Relaxed structures: CoNiSi4

One point defect at a time was put into CoNiSi4: Si vacancy (site 2 of 4); Ni vacancy. The perfect cell has 36 atoms. Its lattice was held, and the atoms relaxed.

A neutral Si vacancy (site 2 of 4) in CoNiSi4 (P-1), 36-atom cell, relaxed in PBEsol:
35
Lattice="-1.1434 -3.7688 6.4351 5.1104 1.8844 6.429 -6.2538 5.6532 0.0062" pbc="T T T"
Co -1.686 1.88 0.818
Si -1.119 0.001 1.989
Ni 1.157 0.015 2.431
Si -2.83 1.875 2.796
Si -4.572 3.758 3.627
Si 1.656 1.898 3.671
Ni -2.261 -0.019 4.012
Ni -2.309 3.773 4.016
Si -0.02 3.786 4.445
Si 0.001 -0.003 4.469
Si -1.706 -1.896 5.261
Si -1.718 1.886 5.259
Si -1.715 5.663 5.259
Co 0.536 1.896 5.634
Co -5.681 3.738 5.607
Si -3.424 -0.008 6.05
Si 2.798 1.886 6.077
Si -3.421 3.775 6.069
Si 1.137 0 6.812
Si -5.091 1.884 6.824
Si 1.149 3.775 6.809
Co -2.842 1.881 7.24
Co -2.831 5.661 7.25
Si -0.563 -1.873 7.605
Si -0.57 5.647 7.619
Si -2.278 0.007 8.425
Si -2.279 3.761 8.43
Ni -0.009 -0.001 8.848
Ni -0.003 3.746 8.832
Si 2.27 0.003 9.207
Si -3.952 1.89 9.225
Si 0.549 1.877 10.067
Ni 2.784 -1.871 10.461
Si -1.162 3.756 10.85
Co -0.587 1.908 12.061

A neutral Ni vacancy in CoNiSi4 (P-1), 36-atom cell, relaxed in PBEsol:
35
Lattice="-1.1434 -3.7688 6.4351 5.1104 1.8844 6.429 -6.2538 5.6532 0.0062" pbc="T T T"
Co -1.708 1.871 0.857
Si -1.157 0.001 2.071
Ni -5.118 5.656 2.403
Si -2.803 1.806 2.877
Si 1.692 1.879 3.623
Si -4.57 3.776 3.631
Ni -2.297 3.773 4.039
Si -0.101 0.001 4.386
Si -0.011 3.771 4.428
Si -1.761 -1.821 5.233
Si -1.75 1.824 5.212
Si -1.691 5.658 5.283
Co 0.508 -1.851 5.582
Co 0.516 1.856 5.578
Si -3.394 -0.017 6.04
Si 2.808 1.871 6.064
Si -3.455 3.792 6.072
Si 1.15 0 6.801
Si -5.133 1.901 6.785
Si 1.136 3.75 6.795
Co -2.864 1.882 7.228
Co 3.426 0.007 7.299
Si -0.565 -1.878 7.608
Si -0.584 1.887 7.6
Si -0.537 5.644 7.603
Si -2.279 0.013 8.448
Si -2.269 3.75 8.437
Ni 0.036 3.742 8.849
Ni 0.031 0.025 8.853
Si -3.987 1.887 9.225
Si 2.304 0.08 9.302
Si 0.668 1.884 10.083
Ni 2.821 -1.876 10.461
Si -1.146 3.764 10.86
Co -0.538 1.878 12.02
